Relaxed structures: MgZn2S3

In MgZn2S3, one S atom in 12 (next to 1 Mg and 3 Zn) was replaced by N, P or Sb. All runs used one cell of 24 atoms, in which the atoms and the lattice relaxed.

MgZn2S3 (Pmn21), relaxed in vdW-DF3-opt1 (Quantum ESPRESSO):
{"group": "Pmn2_1", "cell": {"a": 3.853, "b": 11.628, "c": 5.441}, "sites": [["Mg", "2a", 0, 0.0887, 0.9988], ["S", "2a", 0, 0.2594, 0.258], ["S", "2a", 0, 0.5814, 0.2573], ["S", "2a", 0, 0.9103, 0.2325], ["Zn", "2a", 0, 0.4201, 0.0023], ["Zn", "2a", 0, 0.7419, 0.0011]]}

MgZn2S3 (Pmn21), relaxed in r2SCAN+rVV10 (our DFT code):
{"group": "Pmn2_1", "cell": {"a": 3.855, "b": 11.634, "c": 5.444}, "sites": [["Mg", "2a", 0, 0.0886, 0.9987], ["S", "2a", 0, 0.2594, 0.2579], ["S", "2a", 0, 0.5814, 0.2575], ["S", "2a", 0, 0.9102, 0.2325], ["Zn", "2a", 0, 0.4201, 0.0025], ["Zn", "2a", 0, 0.7418, 0.0009]]}

MgZn2S3 (Pmn21), relaxed in HSE06 (our DFT code):
{"group": "Pmn2_1", "cell": {"a": 3.887, "b": 11.712, "c": 5.494}, "sites": [["Mg", "2a", 0, 0.0879, 0.998], ["S", "2a", 0, 0.2578, 0.2569], ["S", "2a", 0, 0.5818, 0.2566], ["S", "2a", 0, 0.9112, 0.2348], ["Zn", "2a", 0, 0.4195, 0.0028], ["Zn", "2a", 0, 0.7431, 0.001]]}

N substituting for S (next to 1 Mg and 3 Zn) in MgZn2S3 (Pmn21), 1 in 12, relaxed in r2SCAN (our DFT code):
24
Lattice="-3.8166 0.0148 -5.3596 3.8166 0.0148 -5.3596 0 -11.5446 0.0318" pbc="T T T"
Mg -1.908 -1.029 -8.026
S 0.001 -8.529 -6.712
S 0.013 -4.737 -6.714
S 0.02 -1.107 -6.604
Mg -0.006 -10.561 -5.354
Zn -0.001 -6.629 -5.382
Zn -3.524 -2.949 -5.153
Zn -0.293 -2.949 -5.153
S 1.908 -2.992 -4.104
S 1.908 -6.678 -4.034
S -1.908 -6.625 -4.018
N -1.908 -2.987 -4.036
S -1.908 -10.596 -3.87
S 1.908 -10.51 -3.902
Zn -1.908 -4.524 -2.847
Mg -1.908 -1.33 -2.806
Zn -1.908 -8.573 -2.701
Zn 1.908 -8.558 -2.678
Zn 1.908 -4.782 -2.666
S -0.001 -8.544 -1.353
S -0.013 -4.752 -1.355
S -0.02 -1.122 -1.244
Mg 0.006 -10.576 0.005
Zn 0.001 -6.644 -0.023

N substituting for S (next to 1 Mg and 3 Zn) in MgZn2S3 (Pmn21), 1 in 12, relaxed in PBEsol (our DFT code):
24
Lattice="-3.7933 0.0161 -5.3319 3.7933 0.0161 -5.3319 0 -11.5023 0.0346" pbc="T T T"
Zn -1.897 -4.748 -7.981
Mg -1.897 -1.034 -7.987
S 0.002 -8.481 -6.678
S 0.016 -4.717 -6.681
S 0.025 -1.113 -6.558
Zn -0.002 -6.596 -5.351
Mg -0.009 -10.515 -5.33
Zn -3.504 -2.946 -5.127
Zn -0.29 -2.946 -5.127
S 1.897 -2.996 -4.096
S -1.897 -6.596 -3.996
S 1.897 -6.648 -4.012
N -1.897 -2.993 -4.021
S 1.897 -10.464 -3.868
S -1.897 -10.548 -3.83
Zn -1.897 -4.513 -2.826
Mg -1.897 -1.334 -2.801
Zn -1.897 -8.529 -2.687
Zn 1.897 -8.516 -2.663
S -0.002 -8.497 -1.347
S -0.016 -4.734 -1.349
S -0.025 -1.129 -1.226
Mg 0.009 -10.531 0.002
Zn 0.002 -6.612 -0.02

N substituting for S (next to 1 Mg and 3 Zn) in MgZn2S3 (Pmn21), 1 in 12, relaxed in vdW-DF3-opt1 (Quantum ESPRESSO):
24
Lattice="-3.8002 0.0171 -5.3379 3.8002 0.0171 -5.3379 0 -11.5023 0.0368" pbc="T T T"
Zn -1.9 -4.744 -7.988
Mg -1.9 -1.029 -7.996
S 0.002 -8.492 -6.68
S 0.017 -4.716 -6.684
S 0.024 -1.104 -6.577
Zn -0.002 -6.598 -5.355
Mg -0.008 -10.52 -5.333
Zn -3.509 -2.935 -5.131
Zn -0.291 -2.935 -5.131
S 1.9 -2.986 -4.098
S 1.9 -6.651 -4.013
S -1.9 -6.596 -3.994
N -1.9 -2.976 -4.018
S 1.9 -10.474 -3.881
S -1.9 -10.556 -3.846
Zn -1.9 -4.506 -2.825
Mg -1.9 -1.323 -2.8
Zn -1.9 -8.537 -2.688
Zn 1.9 -8.526 -2.664
S -0.002 -8.51 -1.342
S -0.017 -4.733 -1.347
S -0.024 -1.121 -1.239
Mg 0.008 -10.537 0.005
Zn 0.002 -6.615 -0.017

N substituting for S (next to 1 Mg and 3 Zn) in MgZn2S3 (Pmn21), 1 in 12, relaxed in r2SCAN+rVV10 (our DFT code):
24
Lattice="-3.8026 0.0155 -5.3377 3.8026 0.0155 -5.3377 0 -11.5117 0.0334" pbc="T T T"
Zn -1.901 -4.752 -7.99
Mg -1.901 -1.026 -7.997
S 0.002 -8.501 -6.682
S 0.015 -4.723 -6.686
S 0.022 -1.106 -6.577
Zn -0.001 -6.607 -5.357
Mg -0.007 -10.531 -5.335
Zn -3.513 -2.943 -5.131
Zn -0.29 -2.943 -5.131
S 1.901 -2.987 -4.092
S 1.901 -6.657 -4.015
S -1.901 -6.603 -3.998
N -1.901 -2.981 -4.02
S 1.901 -10.479 -3.884
S -1.901 -10.564 -3.849
Zn -1.901 -4.512 -2.831
Mg -1.901 -1.326 -2.799
Zn -1.901 -8.544 -2.689
Zn 1.901 -8.531 -2.666
S -0.002 -8.517 -1.344
S -0.015 -4.738 -1.349
S -0.022 -1.122 -1.239
Mg 0.007 -10.546 0.003
Zn 0.001 -6.623 -0.019

N substituting for S (next to 1 Mg and 3 Zn) in MgZn2S3 (Pmn21), 1 in 12, relaxed in HSE06 (our DFT code):
24
Lattice="-3.8397 -0.0043 -5.3754 3.8397 -0.0043 -5.3754 0 -11.5979 -0.0092" pbc="T T T"
Mg -1.92 -1.061 -8.046
S 0.002 -8.604 -6.763
S 0.012 -4.77 -6.748
S 0.02 -1.12 -6.631
Mg -0.007 -10.638 -5.404
Zn -0.001 -6.692 -5.428
Zn -3.537 -2.971 -5.173
Zn -0.303 -2.971 -5.173
S -1.92 -6.668 -4.058
S 1.92 -6.722 -4.072
S 1.92 -3.002 -4.119
S 1.92 -10.582 -3.961
N -1.92 -2.989 -4.044
S -1.92 -10.665 -3.929
Zn -1.92 -4.558 -2.88
Mg -1.92 -1.347 -2.813
Zn -1.92 -8.64 -2.743
Zn 1.92 -8.626 -2.718
Zn 1.92 -4.82 -2.692
S -0.002 -8.599 -1.387
S -0.012 -4.766 -1.373
S -0.02 -1.116 -1.256
Zn 0.001 -6.687 -0.052
Mg 0.007 -10.634 -0.029

P substituting for S (next to 1 Mg and 3 Zn) in MgZn2S3 (Pmn21), 1 in 12, spin-polarized, relaxed in PBEsol (our DFT code):
24
Lattice="-3.8244 0.0103 -5.4963 3.8244 0.0103 -5.4963 0 -11.6196 0.0217" pbc="T T T"
Mg -0.001 -10.562 -10.967
Zn 1.912 -8.587 -8.218
Mg 1.912 -0.971 -8.238
S -0.003 -8.583 -6.894
S -0.003 -4.876 -6.895
S -0.001 -1.03 -6.768
Mg 0.001 -10.572 -5.471
Zn -3.817 -6.729 -5.486
Zn -0.008 -6.729 -5.486
Zn -3.801 -2.99 -5.52
Zn -0.023 -2.99 -5.52
P -1.912 -3.044 -4.168
S 1.912 -3.036 -4.179
S -1.912 -6.758 -4.133
S 1.912 -6.758 -4.147
S 1.912 -10.567 -3.993
S -1.912 -10.528 -4.001
Zn 1.912 -4.886 -2.754
Zn -1.912 -4.845 -2.76
Mg 1.912 -1.042 -2.756
Zn 1.912 -8.613 -2.738
S 0.003 -8.594 -1.398
S 0.003 -4.887 -1.398
S 0.001 -1.04 -1.272

P substituting for S (next to 1 Mg and 3 Zn) in MgZn2S3 (Pmn21), 1 in 12, spin-polarized, relaxed in r2SCAN+rVV10 (our DFT code):
24
Lattice="-3.8871 0.0387 -5.4359 3.8871 0.0387 -5.4359 0 -11.6347 0.0811" pbc="T T T"
Zn 0.006 -6.666 -10.814
Zn -0.013 -2.888 -10.823
Zn 1.944 -8.57 -8.087
Zn -1.944 -4.818 -8.113
Zn 1.944 -4.806 -8.086
Mg -1.944 -0.972 -8.141
S 0 -8.573 -6.782
S -0.011 -4.835 -6.768
S 0.023 -1.004 -6.736
Mg 0.017 -10.564 -5.375
Mg 3.87 -10.564 -5.375
Zn -0.006 -6.705 -5.378
Zn 0.013 -2.927 -5.387
P -1.944 -3.116 -4.172
S 1.944 -6.741 -4.061
S 1.944 -2.994 -4.096
S -1.944 -10.549 -3.961
S -1.944 -6.751 -4.046
S 1.944 -10.572 -3.918
Zn 1.944 -8.606 -2.661
Mg -1.944 -0.94 -2.73
S 0 -8.612 -1.346
S 0.011 -4.874 -1.332
S -0.023 -1.042 -1.3

P substituting for S (next to 1 Mg and 3 Zn) in MgZn2S3 (Pmn21), 1 in 12, spin-polarized, relaxed in HSE06 (our DFT code):
24
Lattice="-3.9156 0.0329 -5.5061 3.9156 0.0329 -5.5061 0 -11.6943 0.0692" pbc="T T T"
Zn 1.958 -8.633 -8.201
Zn 1.958 -4.84 -8.181
Mg 1.958 -0.886 -8.229
S 0 -8.643 -6.875
S -0.014 -4.868 -6.86
S 0.013 -0.997 -6.832
Zn -3.91 -6.754 -5.457
Zn -0.006 -6.754 -5.457
Zn 0.019 -2.941 -5.475
Zn 3.896 -2.941 -5.475
Mg 0.013 -10.629 -5.447
Mg 3.902 -10.629 -5.447
P -1.958 -3.13 -4.232
S 1.958 -2.994 -4.152
S -1.958 -6.788 -4.105
S 1.958 -6.785 -4.119
S -1.958 -10.624 -4.028
S 1.958 -10.639 -3.996
Zn 1.958 -8.669 -2.706
Zn 1.958 -4.881 -2.725
Mg 1.958 -1.011 -2.746
S 0 -8.676 -1.369
S 0.014 -4.9 -1.354
S -0.013 -1.03 -1.326

Sb substituting for S (next to 1 Mg and 3 Zn) in MgZn2S3 (Pmn21), 1 in 12, spin-polarized, relaxed in r2SCAN (our DFT code):
24
Lattice="-3.8544 -0.0057 -5.6252 3.8544 -0.0057 -5.6252 0 -11.7694 -0.0129" pbc="T T T"
Mg 0.012 -10.714 -11.219
Zn -1.927 -8.756 -8.444
Zn 1.927 -8.72 -8.402
Zn 1.927 -5.119 -8.385
Mg 1.927 -0.771 -8.292
S -0.007 -8.736 -7.068
S -0.016 -5.028 -7.085
S -0.033 -0.985 -6.927
Zn 0.089 -3.057 -5.824
Mg -0.012 -10.708 -5.594
Zn -3.838 -6.871 -5.626
Zn -0.016 -6.871 -5.626
S -1.927 -6.916 -4.256
S 1.927 -6.884 -4.27
S 1.927 -3.077 -4.303
Sb -1.927 -3.01 -4.211
S 1.927 -10.711 -4.129
S -1.927 -10.604 -4.127
Zn 1.927 -4.99 -2.872
Mg 1.927 -1.047 -2.844
S 0.016 -5.022 -1.46
S 0.007 -8.731 -1.443
S 0.033 -0.979 -1.302
Zn -0.089 -3.051 -0.199

Sb substituting for S (next to 1 Mg and 3 Zn) in MgZn2S3 (Pmn21), 1 in 12, spin-polarized, relaxed in PBEsol (our DFT code):
24
Lattice="-3.8289 -0.0181 -5.5831 3.8289 -0.0181 -5.5831 0 -11.7551 -0.0389" pbc="T T T"
Mg 0.012 -10.723 -11.158
Zn -1.914 -8.757 -8.402
Zn 1.914 -8.714 -8.359
Zn 1.914 -5.144 -8.368
Mg 1.914 -0.783 -8.229
S -0.01 -5.036 -7.056
S -0.007 -8.725 -7.038
S -0.039 -1.014 -6.849
Zn 0.095 -3.09 -5.787
Mg -0.012 -10.704 -5.575
Zn -3.817 -6.872 -5.607
Zn -0.012 -6.872 -5.607
S -1.914 -6.917 -4.256
S 1.914 -6.882 -4.257
S 1.914 -3.101 -4.277
Sb -1.914 -2.995 -4.176
S 1.914 -10.699 -4.1
S -1.914 -10.574 -4.104
Zn 1.914 -4.998 -2.865
Mg 1.914 -1.069 -2.827
S 0.007 -8.707 -1.455
S 0.01 -5.018 -1.473
S 0.039 -0.996 -1.266
Zn -0.095 -3.072 -0.204

Sb substituting for S (next to 1 Mg and 3 Zn) in MgZn2S3 (Pmn21), 1 in 12, spin-polarized, relaxed in r2SCAN+rVV10 (our DFT code):
24
Lattice="-3.8384 -0.0077 -5.6073 3.8384 -0.0077 -5.6073 0 -11.7274 -0.0171" pbc="T T T"
Mg 0.012 -10.679 -11.188
Zn -1.919 -8.726 -8.42
Zn 1.919 -8.687 -8.375
Zn 1.919 -5.107 -8.361
Mg 1.919 -0.769 -8.266
S -0.017 -5.014 -7.067
S -0.008 -8.705 -7.048
S -0.035 -0.986 -6.903
Zn 0.089 -3.053 -5.809
Mg -0.012 -10.672 -5.58
Zn -3.823 -6.848 -5.609
Zn -0.016 -6.848 -5.609
S 1.919 -6.86 -4.26
S 1.919 -3.071 -4.292
S -1.919 -6.891 -4.246
Sb -1.919 -2.999 -4.199
S 1.919 -10.674 -4.117
S -1.919 -10.561 -4.116
Zn 1.919 -4.973 -2.867
Mg 1.919 -1.049 -2.839
S 0.017 -5.007 -1.46
S 0.008 -8.697 -1.44
S 0.035 -0.978 -1.295
Zn -0.089 -3.045 -0.202
